Relaxed structures: Sr2TiSnO6

In Sr2TiSnO6, every Ti atom was replaced by Zr, Nb or Hf. Each began in the structure of Sr2TiSnO6, and the atoms and the lattice relaxed within its symmetry.

Sr2ZrSnO6 (P4/mmm), unstable to distortion according to a learned potential, relaxed in PBEsol (GPAW):
{"group": "P4/mmm", "cell": {"a": 5.768, "c": 4.108}, "sites": [["O", "1a", 0, 0, 0], ["O", "1c", 0.5, 0.5, 0], ["O", "4k", 0.2486, 0.2486, 0.5], ["Sn", "1b", 0, 0, 0.5], ["Sr", "2f", 0, 0.5, 0], ["Zr", "1d", 0.5, 0.5, 0.5]]}

Sr2NbSnO6 (P4/mmm), unstable to distortion according to a learned potential, relaxed in PBEsol (GPAW):
{"group": "P4/mmm", "cell": {"a": 5.731, "c": 4.034}, "sites": [["Nb", "1d", 0.5, 0.5, 0.5], ["O", "1a", 0, 0, 0], ["O", "1c", 0.5, 0.5, 0], ["O", "4k", 0.2515, 0.2515, 0.5], ["Sn", "1b", 0, 0, 0.5], ["Sr", "2f", 0, 0.5, 0]]}

Sr2HfSnO6 (P4/mmm), unstable to distortion according to a learned potential, relaxed in PBEsol (GPAW):
{"group": "P4/mmm", "cell": {"a": 5.764, "c": 4.102}, "sites": [["Hf", "1d", 0.5, 0.5, 0.5], ["O", "1a", 0, 0, 0], ["O", "1c", 0.5, 0.5, 0], ["O", "4k", 0.2487, 0.2487, 0.5], ["Sn", "1b", 0, 0, 0.5], ["Sr", "2f", 0, 0.5, 0]]}

Sr2HfSnO6 (P4/mmm), held on the lattice of Sr2TiSnO6, relaxed in PBEsol (GPAW):
{"group": "P4/mmm", "cell": {"a": 5.619, "c": 3.989}, "sites": [["Hf", "1d", 0.5, 0.5, 0.5], ["O", "1a", 0, 0, 0], ["O", "1c", 0.5, 0.5, 0], ["O", "4k", 0.2483, 0.2483, 0.5], ["Sn", "1b", 0, 0, 0.5], ["Sr", "2f", 0, 0.5, 0]]}
